Computed properties of SrPdTl (P-62m)

SrPdTl was derived from SrPdIn (P-62m) by replacing In by Tl.

We optimised the atoms and lattice with plane-wave PBEsol in our DFT code, keeping the symmetry. For comparison we relaxed it with the hybrid HSE06 (our DFT code), the machine-learned potential PET-OMat-S and r2SCAN (our DFT code).

Computing times, on virtual CPUs of a shared AMD EPYC server
Method | k-points | One run
PBEsol (our DFT code) | 5×5×7 | 25 s on 1 CPU
r2SCAN (our DFT code) | 5×5×7 | 40 s on 1 CPU
MS0 (VASP) | 5×5×7 | not given
HSE06 (our DFT code) | 5×5×7 | 45 s on 8 CPUs
PET-OMat-S | n/a | under 1 s on 1 CPU
One run is the wall time to compute the 9-atom cell from scratch, at fixed geometry with those k-points, plus any analysis of its bands, orbitals and charges, which differs between methods.

HSE06 tends to make a metal's bands too wide and its moments too large, so a GGA is often nearer to measurement. The density of states is a broadened average over interpolated bands, and can be 20% or more from the value at the Fermi level itself.

The crystal is hexagonal (P-62m). Its primitive cell in POSCAR format:
SrPdTl
1.0
7.8604 0 0
-3.9302 6.8073 0
0 0 4.137
Sr Pd Tl
3 3 3
Direct
0 0.595 0
0.595 0 0
0.405 0.405 0
0 0 0
0.6667 0.3333 0.5
0.3333 0.6667 0.5
0 0.2562 0.5
0.2562 0 0.5
0.7438 0.7438 0.5

Formation energy (eV/atom): PBEsol gives −0.542, HSE06 gives −0.636, PET-OMat-S gives −0.547, r2SCAN gives −0.588
Volume per atom (Å³): PBEsol gives 24.60, HSE06 gives 25.81, PET-OMat-S gives 26.30, r2SCAN gives 25.46
Bulk modulus (GPa): PBEsol gives 58, HSE06 gives 50, PET-OMat-S gives 46, r2SCAN gives 55
Density of states at E_F (states/eV per atom): PBEsol gives 0.43, HSE06 gives 0.35, r2SCAN gives 0.41
Shear modulus (GPa): PBEsol gives 24, HSE06 gives 21, PET-OMat-S gives 20, r2SCAN gives 22
Debye temperature from elasticity (K): PBEsol gives 186, HSE06 gives 178, PET-OMat-S gives 174, r2SCAN gives 181

It has no band gap in PBEsol. It has none in HSE06 either. With 6×6×9 k-points in place of 5×5×7, PBEsol gives a density of states at E_F of 0.51 states/eV per atom.

At 0 K, PBEsol finds no imaginary vibration at the zone centre.